Crystal record: Pb4SnSe3Te2 (R-3m)

The starting structure is that of Pb4SnSe5 (R-3m), with 2/5 of the Se replaced by Te in one ordered arrangement.

The geometry is from HSE06 (our DFT code, 420 eV cutoff) under symmetry constraints. Single-point runs followed with mBEEF (VASP). Values from r2SCAN (our DFT code) and the machine-learned potential PET-OMat-S follow a separate relaxation.

Computing times, on virtual CPUs of a shared AMD EPYC server
Method | k-points | One run
HSE06 (our DFT code) | 6×6×6 | 48 s on 12 CPUs
r2SCAN (our DFT code) | 6×6×6 | 73 s on 1 CPU
mBEEF (VASP) | 6×6×6 | not given
r2SCAN+rVV10 (our DFT code) | 6×6×6 | 50 s on 1 CPU
PBE0 (our DFT code) | 4×4×4 | 54 s on 4 CPUs
PET-OMat-S | n/a | under 1 s on 1 CPU
One run is the wall time to compute the 10-atom cell from scratch, at fixed geometry with those k-points, plus any analysis of its bands, orbitals and charges, which differs between methods. Semilocal runs correct the energies, forces and stresses of PBE0 (our DFT code) for a coarse k-mesh, and a single run's time leaves them out.

Spin-orbit coupling is left out of the properties listed below, though the crystal holds Pb and Te. mBEEF is a meta-GGA that was fitted to molecules, solids and adsorption together. mBEEF typically makes a semiconductor's gap 0.5 eV too narrow.

data_Pb4SnSe3Te2
_symmetry_space_group_name_H-M 'R-3m'
_symmetry_Int_Tables_number 166
_cell_length_a 4.438
_cell_length_b 4.438
_cell_length_c 54.386
_cell_angle_alpha 90
_cell_angle_beta 90
_cell_angle_gamma 120
loop_
_atom_site_label
_atom_site_fract_x
_atom_site_fract_y
_atom_site_fract_z
Se1 0 0 0.303
Se2 0 0 0.5
Sn1 0 0 0
Te1 0 0 0.0986
Pb1 0 0 0.3957
Pb2 0 0 0.1986

Sn has 6 Se at 3.05 Å.

Method | Band gap (eV) | Formation energy (eV/atom) | Volume per atom (Å³) | Bulk modulus (GPa)
HSE06 | 0.70 | −0.499 | 30.92 | n/a
r2SCAN | 0.59 | −0.547 | 31.08 | n/a
PET-OMat-S | n/a | −0.473 | 31.64 | 44
mBEEF | 0.60 | n/a | n/a | n/a

In HSE06 the gap is direct. PBE0 typically makes a semiconductor's gap 0.5 eV too wide. The hybrid PBE0 in our DFT code disagrees on the band gap, giving 1.25 eV. The tight-binding model GFN1-xTB disagrees on the volume per atom, giving 26.69 Å³.

At 0 K, PET-OMat-S finds a vibration that is very soft or unstable.